Relaxed structures: TaS2

In TaS2, one S atom in 16 (site 4 of 4) was replaced by F, I or Bi. All runs used one cell of 24 atoms, in which the atoms and the lattice relaxed.

F substituting for S (site 4 of 4) in TaS2 (R3m), 1 in 16, relaxed in r2SCAN+D3(BJ):
{"group": "R3m", "cell": {"a": 6.666, "c": 35.966}, "sites": [["F", "3a", 0, 0, 0.3081], ["S", "3a", 0, 0, 0.4585], ["S", "3a", 0, 0, 0.5421], ["S", "3a", 0, 0, 0.7124], ["S", "9b", 0.0016, 0.5008, 0.5438], ["S", "9b", 0.003, 0.5015, 0.4572], ["S", "9b", 0.1676, 0.3351, 0.0398], ["S", "9b", 0.1684, 0.3367, 0.6218], ["Ta", "3a", 0, 0, 0.8341], ["Ta", "3a", 0, 0, 0.999], ["Ta", "9b", 0.0111, 0.5055, 0.8337], ["Ta", "9b", 0.1844, 0.3688, 0.3327]]}

F substituting for S (site 4 of 4) in TaS2 (R3m), 1 in 16, relaxed in rVV10:
{"group": "R3m", "cell": {"a": 6.75, "c": 36.088}, "sites": [["F", "3a", 0, 0, 0.3076], ["S", "3a", 0, 0, 0.4577], ["S", "3a", 0, 0, 0.5428], ["S", "3a", 0, 0, 0.713], ["S", "9b", 0.0006, 0.5003, 0.5443], ["S", "9b", 0.0023, 0.5011, 0.4567], ["S", "9b", 0.1677, 0.3354, 0.0402], ["S", "9b", 0.1683, 0.3366, 0.6213], ["Ta", "3a", 0, 0, 0.8341], ["Ta", "3a", 0, 0, 0.9991], ["Ta", "9b", 0.0085, 0.5043, 0.8337], ["Ta", "9b", 0.1844, 0.3688, 0.3327]]}

F substituting for S (site 4 of 4) in TaS2 (R3m), 1 in 16, relaxed in HSE06+D3(BJ):
{"group": "R3m", "cell": {"a": 6.577, "c": 34.527}, "sites": [["F", "3a", 0, 0, 0.3063], ["S", "3a", 0, 0, 0.457], ["S", "3a", 0, 0, 0.5436], ["S", "3a", 0, 0, 0.714], ["S", "9b", 0.0019, 0.501, 0.5459], ["S", "9b", 0.0045, 0.5022, 0.4554], ["S", "9b", 0.1676, 0.3352, 0.0417], ["S", "9b", 0.1681, 0.3362, 0.6197], ["Ta", "3a", 0, 0, 0.8344], ["Ta", "3a", 0, 0, 0.9987], ["Ta", "9b", 0.0123, 0.5061, 0.8338], ["Ta", "9b", 0.1834, 0.3669, 0.3325]]}

I substituting for S (site 4 of 4) in TaS2 (R3m), 1 in 16, relaxed in r2SCAN+D3(BJ):
{"group": "R3m", "cell": {"a": 6.743, "c": 36.705}, "sites": [["I", "3a", 0, 0, 0.7147], ["S", "3a", 0, 0, 0.284], ["S", "3a", 0, 0, 0.4572], ["S", "3a", 0, 0, 0.5437], ["S", "9b", 0.0002, 0.5001, 0.4595], ["S", "9b", 0.0044, 0.5022, 0.5421], ["S", "9b", 0.0046, 0.5023, 0.2918], ["S", "9b", 0.0057, 0.5028, 0.7067], ["Ta", "3a", 0, 0, 0.1678], ["Ta", "3a", 0, 0, 0.9964], ["Ta", "9b", 0.0119, 0.5059, 0.1672], ["Ta", "9b", 0.0407, 0.5203, 0.9975]]}

I substituting for S (site 4 of 4) in TaS2 (R3m), 1 in 16, relaxed in rVV10:
{"group": "R3m", "cell": {"a": 6.829, "c": 36.858}, "sites": [["I", "3a", 0, 0, 0.7154], ["S", "3a", 0, 0, 0.2835], ["S", "3a", 0, 0, 0.457], ["S", "3a", 0, 0, 0.5438], ["S", "9b", 0.0039, 0.502, 0.5427], ["S", "9b", 0.0047, 0.5024, 0.2914], ["S", "9b", 0.0053, 0.5026, 0.7072], ["S", "9b", 0.167, 0.3339, 0.7924], ["Ta", "3a", 0, 0, 0.1679], ["Ta", "3a", 0, 0, 0.9963], ["Ta", "9b", 0.0091, 0.5046, 0.1672], ["Ta", "9b", 0.0403, 0.5201, 0.9975]]}

I substituting for S (site 4 of 4) in TaS2 (R3m), 1 in 16, relaxed in HSE06+D3(BJ) (doubtful: this method may have relaxed the cell to another structure than the given one):
{"group": "R3m", "cell": {"a": 6.615, "c": 35.067}, "sites": [["I", "3a", 0, 0, 0.2807], ["S", "3a", 0, 0, 0.454], ["S", "3a", 0, 0, 0.5453], ["S", "3a", 0, 0, 0.7145], ["S", "9b", 0.001, 0.5005, 0.5422], ["S", "9b", 0.167, 0.3341, 0.0455], ["S", "9b", 0.1673, 0.3347, 0.6251], ["S", "9b", 0.1692, 0.3385, 0.7891], ["Ta", "3a", 0, 0, 0.0028], ["Ta", "3a", 0, 0, 0.8317], ["Ta", "9b", 0.1734, 0.3468, 0.336], ["Ta", "9b", 0.1735, 0.347, 0.1661]]}

Bi substituting for S (site 4 of 4) in TaS2 (R3m), 1 in 16, relaxed in r2SCAN+D3(BJ):
{"group": "R3m", "cell": {"a": 6.679, "c": 36.517}, "sites": [["Bi", "3a", 0, 0, 0.2764], ["S", "3a", 0, 0, 0.4558], ["S", "3a", 0, 0, 0.5435], ["S", "3a", 0, 0, 0.7116], ["S", "9b", 0.0004, 0.5002, 0.7109], ["S", "9b", 0.1676, 0.3352, 0.8744], ["S", "9b", 0.1683, 0.3366, 0.6271], ["S", "9b", 0.1683, 0.3366, 0.791], ["Ta", "3a", 0, 0, 0.0024], ["Ta", "3a", 0, 0, 0.8325], ["Ta", "9b", 0.1707, 0.3414, 0.3369], ["Ta", "9b", 0.1734, 0.3468, 0.1662]]}

Bi substituting for S (site 4 of 4) in TaS2 (R3m), 1 in 16, relaxed in rVV10:
{"group": "R3m", "cell": {"a": 6.763, "c": 36.951}, "sites": [["Bi", "3a", 0, 0, 0.7238], ["S", "3a", 0, 0, 0.2876], ["S", "3a", 0, 0, 0.4569], ["S", "3a", 0, 0, 0.5445], ["S", "9b", 0.0009, 0.5005, 0.4591], ["S", "9b", 0.0029, 0.5015, 0.7061], ["S", "9b", 0.003, 0.5015, 0.5429], ["S", "9b", 0.1669, 0.3337, 0.6219], ["Ta", "3a", 0, 0, 0.1679], ["Ta", "3a", 0, 0, 0.9973], ["Ta", "9b", 0.0087, 0.5044, 0.996], ["Ta", "9b", 0.0113, 0.5056, 0.1675]]}

Bi substituting for S (site 4 of 4) in TaS2 (R3m), 1 in 16, relaxed in HSE06+D3(BJ):
{"group": "R3m", "cell": {"a": 6.573, "c": 35.092}, "sites": [["Bi", "3a", 0, 0, 0.7256], ["S", "3a", 0, 0, 0.2863], ["S", "3a", 0, 0, 0.4542], ["S", "3a", 0, 0, 0.546], ["S", "9b", 0.0017, 0.5008, 0.4572], ["S", "9b", 0.0032, 0.5016, 0.7087], ["S", "9b", 0.0039, 0.502, 0.5439], ["S", "9b", 0.1673, 0.3346, 0.6206], ["Ta", "3a", 0, 0, 0.1674], ["Ta", "3a", 0, 0, 0.9978], ["Ta", "9b", 0.0103, 0.5051, 0.9965], ["Ta", "9b", 0.0143, 0.5072, 0.167]]}
